Relaxed structures: In3GaTe4

Films of In3GaTe4 with (010) faces were cut to different thicknesses. Each has the bulk's composition, and bare surfaces. Indices refer to the conventional cell of the ordered crystal (P-1). On the cubic axes of the simpler crystal in which Ga and In aren't told apart, (010) is of the type {111}. The in-plane lattice was held at the bulk's, and all atoms relaxed.

The (010) surface of In3GaTe4 (P-1), 7.0 Å film, relaxed in PBEsol:
8
Lattice="7.4403 0.0098 0 -0.0122 4.2978 0 0 0 19.8086" pbc="T T F"
In 2.393 2.138 6.643
Te 3.831 4.291 8.193
Te 7.28 2.149 8.302
Ga 4.908 2.144 9.904
In 1.182 4.288 9.904
Te 2.537 2.138 11.506
Te 5.973 4.294 11.615
In 7.424 2.149 13.165

The (010) surface of In3GaTe4 (P-1), 13.9 Å film, relaxed in PBEsol:
16
Lattice="7.4403 0.0098 0 -0.0122 4.2978 0 0 0 26.7766" pbc="T T F"
In 2.483 2.133 6.477
Te 7.288 2.14 8.21
Te 3.746 4.285 8.348
In 1.127 4.281 9.69
Ga 4.957 2.138 9.911
Te 2.403 2.134 11.663
Te 6.148 4.288 11.695
In 7.385 2.141 13.395
In 3.621 4.285 13.381
Te 4.858 2.138 15.082
Te 1.161 4.282 15.113
Ga 6.048 4.288 16.866
In 2.438 2.135 17.087
Te 7.259 2.141 18.429
Te 3.717 4.286 18.567
In 1.082 4.283 20.3

The (010) surface of In3GaTe4 (P-1), 20.9 Å film, relaxed in PBEsol:
24
Lattice="7.4403 0.0098 0 -0.0122 4.2978 0 0 0 33.7445" pbc="T T F"
In 2.405 2.126 6.421
Te 7.266 2.135 8.216
Te 3.685 4.279 8.288
In 1.106 4.277 9.701
Ga 4.893 2.132 9.839
Te 2.376 2.127 11.679
Te 6.1 4.281 11.665
In 7.336 2.135 13.295
In 3.622 4.279 13.378
Te 4.913 2.131 15.205
Te 1.086 4.275 15.155
In 2.383 2.128 16.872
Ga 6.097 4.282 16.872
Te 7.293 2.135 18.539
Te 3.668 4.28 18.589
In 4.869 2.132 20.449
In 1.131 4.276 20.367
Te 2.389 2.13 22.065
Te 6.094 4.284 22.079
Ga 7.313 2.135 23.906
In 3.648 4.278 24.043
Te 4.94 2.132 25.528
Te 1.068 4.276 25.456
In 2.361 2.131 27.324
